Relaxed structures: PbNdZnTaO6

Hydrostatic pressure was applied to PbNdZnTaO6. The atoms and the lattice relaxed at each pressure.

PbNdZnTaO6 (F-43m), spin-polarized, unstable to distortion according to a learned potential, relaxed in LAK (VASP):
{"group": "F-43m", "cell": {"a": 8.062}, "sites": [["Nd", "4c", 0.25, 0.25, 0.25], ["O", "24f", 0, 0, 0.2546], ["Pb", "4d", 0.25, 0.25, 0.75], ["Ta", "4b", 0, 0, 0.5], ["Zn", "4a", 0, 0, 0]]}

PbNdZnTaO6 (F-43m), at 5 GPa, spin-polarized, relaxed in PBE (VASP):
{"group": "F-43m", "cell": {"a": 7.983}, "sites": [["Nd", "4c", 0.25, 0.25, 0.25], ["O", "24f", 0, 0, 0.2535], ["Pb", "4d", 0.25, 0.25, 0.75], ["Ta", "4b", 0, 0, 0.5], ["Zn", "4a", 0, 0, 0]]}

PbNdZnTaO6 (F-43m), at 5 GPa, spin-polarized, relaxed in LAK (VASP):
{"group": "F-43m", "cell": {"a": 7.986}, "sites": [["Nd", "4c", 0.25, 0.25, 0.25], ["O", "24f", 0, 0, 0.2537], ["Pb", "4d", 0.25, 0.25, 0.75], ["Ta", "4b", 0, 0, 0.5], ["Zn", "4a", 0, 0, 0]]}

PbNdZnTaO6 (F-43m), at 10 GPa, spin-polarized, relaxed in PBE (VASP):
{"group": "F-43m", "cell": {"a": 7.911}, "sites": [["Nd", "4c", 0.25, 0.25, 0.25], ["O", "24f", 0, 0, 0.2527], ["Pb", "4d", 0.25, 0.25, 0.75], ["Ta", "4b", 0, 0, 0.5], ["Zn", "4a", 0, 0, 0]]}

PbNdZnTaO6 (F-43m), at 15 GPa, spin-polarized, relaxed in PBE (VASP):
{"group": "F-43m", "cell": {"a": 7.848}, "sites": [["Nd", "4c", 0.25, 0.25, 0.25], ["O", "24f", 0, 0, 0.252], ["Pb", "4d", 0.25, 0.25, 0.75], ["Ta", "4b", 0, 0, 0.5], ["Zn", "4a", 0, 0, 0]]}

PbNdZnTaO6 (F-43m), at 20 GPa, spin-polarized, relaxed in PBE (VASP):
{"group": "F-43m", "cell": {"a": 7.79}, "sites": [["Nd", "4c", 0.25, 0.25, 0.25], ["O", "24f", 0, 0, 0.2514], ["Pb", "4d", 0.25, 0.25, 0.75], ["Ta", "4b", 0, 0, 0.5], ["Zn", "4a", 0, 0, 0]]}

PbNdZnTaO6 (F-43m), at 20 GPa, spin-polarized, relaxed in LAK (VASP):
{"group": "F-43m", "cell": {"a": 7.802}, "sites": [["Nd", "4c", 0.25, 0.25, 0.25], ["O", "24f", 0, 0, 0.2517], ["Pb", "4d", 0.25, 0.25, 0.75], ["Ta", "4b", 0, 0, 0.5], ["Zn", "4a", 0, 0, 0]]}
